Crystal record: TiScBr6 (R-3)

This crystal was derived from TiInF6 (R-3) by replacing F by Br, then replacing In by Sc.

Method
We optimised the atoms and lattice with plane-wave r2SCAN in our DFT code, keeping the symmetry. We then ran PBEsol+SOC (VASP) on the result. For comparison we relaxed it with PBEsol (our DFT code).

Computing times, on virtual CPUs of a shared AMD EPYC server
Method | k-points | One run
r2SCAN (our DFT code) | 7×7×7 | 1.7 min on 1 CPU
r2SCAN (VASP) | 7×7×7 | not given
PBEsol (our DFT code) | 7×7×7 | 63 s on 1 CPU
PBEsol+SOC (VASP) | 7×7×7 | not given
MVS (VASP) | 7×7×7 | not given
PBEsol+DMFT (w2dynamics) | 6×6×6 | not given
One run is the wall time to compute the 8-atom cell from scratch, at fixed geometry with those k-points, plus any analysis of its bands, orbitals and charges, which differs between methods. DMFT's k-points and times are for primitive cells, which can have fewer atoms, and one run covers its bands and all the iterations of its loop.

r2SCAN often misses the gap of magnetic compounds like this one. The formation energy's elemental references include the Br2 molecule. Bulk TiScBr6 was computed with parallel spins. At its relaxed geometry under PBEsol, the lower of two antiparallel starts ends about 25 meV per magnetic atom higher, and no other order was tried. A review of the runs doubts the band gap from r2SCAN (our DFT code), as the run may have ended in a false, metastable or unconverged electronic or spin state.

Properties
Property | r2SCAN | PBEsol | PBEsol+SOC
Formation energy (eV/atom) | −1.741 | −1.548 | n/a
Spin moment per atom (μB) | 0.12 | 0.12 | 0.13
Volume per atom (Å³) | 28.05 | 26.86 | n/a
Bulk modulus (GPa) | n/a | 26 | n/a

It has no band gap in r2SCAN, and the states at the Fermi level are mainly Ti d. The hybrid HSE06 in our DFT code has no result, as its electronic state failed the program's own checks. The hybrid HSE06 in the program VASP has no result, as it failed a test of convergence. Dynamical mean-field theory (PBEsol+DMFT in w2dynamics; U = 4.6 eV and J = 0.57 eV on Ti d; a static U of 3 eV on Br p) describes the paramagnet at 600 K. Such results depend on U and J, and a gap is typically 0.6 eV off. The paramagnet is an insulator, whose states are 83% Ti d just below the gap and 82% just above. It has a gap of about 0.6 eV and unscreened d moments of up to 1.0 μB.

Stability
At 0 K, PBEsol finds no imaginary vibration at the zone centre.

Structure
data_TiScBr6
_symmetry_space_group_name_H-M 'R-3'
_symmetry_Int_Tables_number 148
_cell_length_a 6.59
_cell_length_b 6.59
_cell_length_c 17.896
_cell_angle_alpha 90
_cell_angle_beta 90
_cell_angle_gamma 120
loop_
_atom_site_label
_atom_site_fract_x
_atom_site_fract_y
_atom_site_fract_z
Br1 0.0059 0.3483 0.2488
Ti1 0 0 0.5
Sc1 0 0 0